Orthorhombic In2GaAl3P6 from first principles

In2GaAl3P6 was derived from In2GaAl3Sb6 (C222; itself made from InAlSb2 by substitution) by replacing Sb by P.

Structure relaxed by r2SCAN in our DFT code. Also run on that structure: G0W0@r2SCAN (VASP).

Computing times, on virtual CPUs of a shared AMD EPYC server
Method | k-points | One run
r2SCAN (our DFT code) | 5×5×4 | 77 s on 1 CPU
SOGGA11-X (VASP) | 3×3×3 | not given
HSE06 (our DFT code) | 3×3×3 | 61 s on 1 CPU
G0W0@r2SCAN (VASP) | 2×2×2 | not given
One run is the wall time to compute the 12-atom cell from scratch, at fixed geometry with those k-points, plus any analysis of its bands, orbitals and charges, which differs between methods.

The G0W0@r2SCAN gap is rough, as its basis and k-mesh aren't fully converged. The formation energy's elemental references include orthorhombic P. For the thermal conductivity, force constants were fitted to randomly displaced supercells, with k-meshes of their own, for the phonons' Boltzmann equation with three-phonon, four-phonon and isotope scattering. The crystal is perfect, ordered and at its 0 K volume, and conduction and scattering by electrons are left out. With r2SCAN or PBEsol, half of about 90 measured crystals came within a fifth and nine in ten within a factor of 2, not counting the softest and most anharmonic, for which no value is given. A random alloy can conduct several times less than an ordered one, and tens of times less if its masses differ widely. A learned potential lacks long-range dipole forces, and is typically 10 to 25% from DFT.

data_In2GaAl3P6
_symmetry_space_group_name_H-M 'C222'
_symmetry_Int_Tables_number 21
_cell_length_a 5.616
_cell_length_b 16.842
_cell_length_c 5.603
_cell_angle_alpha 90
_cell_angle_beta 90
_cell_angle_gamma 90
loop_
_atom_site_label
_atom_site_fract_x
_atom_site_fract_y
_atom_site_fract_z
Al1 0 0.3363 0
Al2 0 0 0
Ga1 0 0.5 0.5
In1 0 0.1659 0.5
P1 0.25 0.25 0.2223
P2 0.2389 0.5789 0.2416

Method | Band gap (eV) | Formation energy (eV/atom) | Volume per atom (Å³) | Mean lattice thermal conductivity at 300 K (W/(m K))
r2SCAN | 1.90 | −0.573 | 22.08 | 29.6
G0W0@r2SCAN | 2.25 | n/a | n/a | n/a

In r2SCAN the gap is indirect; the valence edge is mainly P p. SOGGA11-X typically makes a semiconductor's gap 1.6 eV too wide. The hybrid SOGGA11-X in the program VASP disagrees on the band gap, giving 4.03 eV. PBEsol in our DFT code disagrees on the formation energy, giving −0.416 eV/atom.

At 0 K, r2SCAN finds no imaginary vibration at the zone centre.